TaPd4 (I4/m)

TaPd4 was built from TaNi4 (I4/m) by replacing Ni by Pd.

Structure relaxed by r2SCAN in the program VASP. Also run on that structure: RPA@r2SCAN (VASP). Relaxed separately: PBEsol (VASP) and the machine-learned potential MACE-MPA-0.

Computing times, on virtual CPUs of a shared Intel Xeon server
Method | k-points | One run
r2SCAN (VASP) | 13×13×13 | not given
r2SCAN (GPAW) | 13×13×13 | 20 min on 8 CPUs
PBEsol (VASP) | 13×13×13 | not given
RPA@r2SCAN (VASP) | n/a | not given
MACE-MPA-0 | n/a | under 1 s on 1 CPU
One run is the wall time to compute the 5-atom cell from scratch, at fixed geometry with those k-points, plus any analysis of its bands, orbitals and charges, which differs between methods. The RPA's time for a cell covers about twenty starts of its program, on the primitive cell and several k-meshes, which count as one run.

The RPA's numerical error is about 5 meV per atom in a crystal with a clear gap and 15 in one without, or at times three times that, so it doesn't resolve smaller differences. The density of states is a broadened average over interpolated bands, and can be 20% or more from the value at the Fermi level itself.

The crystal is tetragonal (I4/m). Its primitive cell in extended XYZ format, in Å:
5
Lattice="-3.148 3.148 1.9256 3.148 -3.148 1.9256 3.148 3.148 -1.9256" pbc="T T T"
Pd 2.517 1.283 0
Pd 0.631 1.865 1.926
Pd 1.283 3.779 0
Pd 1.865 -0.631 1.926
Ta 0 0 0

Property | r2SCAN | PBEsol | RPA@r2SCAN | MACE-MPA-0
Formation energy (eV/atom) | −0.399 | −0.417 | −0.424 | −0.422
Volume per atom (Å³) | 15.27 | 14.90 | n/a | 15.57
Bulk modulus (GPa) | n/a | n/a | n/a | 191
Density of states at E_F (states/eV per atom) | 0.77 | 0.83 | n/a | n/a

It has no band gap in r2SCAN, and the states at the Fermi level are mainly Pd d and Ta d. The force field EAM has no result, as it relaxes the crystal to another structure.

At 0 K, MACE-MPA-0 finds no imaginary vibration in a supercell of 40 atoms.